Relaxed structures: InP

Films of InP with (10-10) faces were cut to different thicknesses. Each has the bulk's composition, and bare surfaces. The in-plane lattice was held at the bulk's, and all atoms relaxed.

The (10-10) surface of InP (P63mc), 14.3 Å film, relaxed in LDA (GPAW):
16
Lattice="4.1031 0 0 0 6.7404 0 0 0 24.8806" pbc="T T F"
P 2.052 4.117 6.254
In 2.052 6.407 7.041
In 0 3.494 7.583
P 0 0.923 7.711
P 0 4.258 10.02
In 0 0.044 10.118
In 2.052 3.439 11.217
P 2.052 0.91 11.282
P 2.052 4.28 13.598
In 2.052 0.069 13.663
In 0 3.414 14.763
P 0 0.888 14.861
P 0 4.294 17.17
In 0 0.124 17.297
In 2.052 3.036 17.839
P 2.052 0.746 18.627
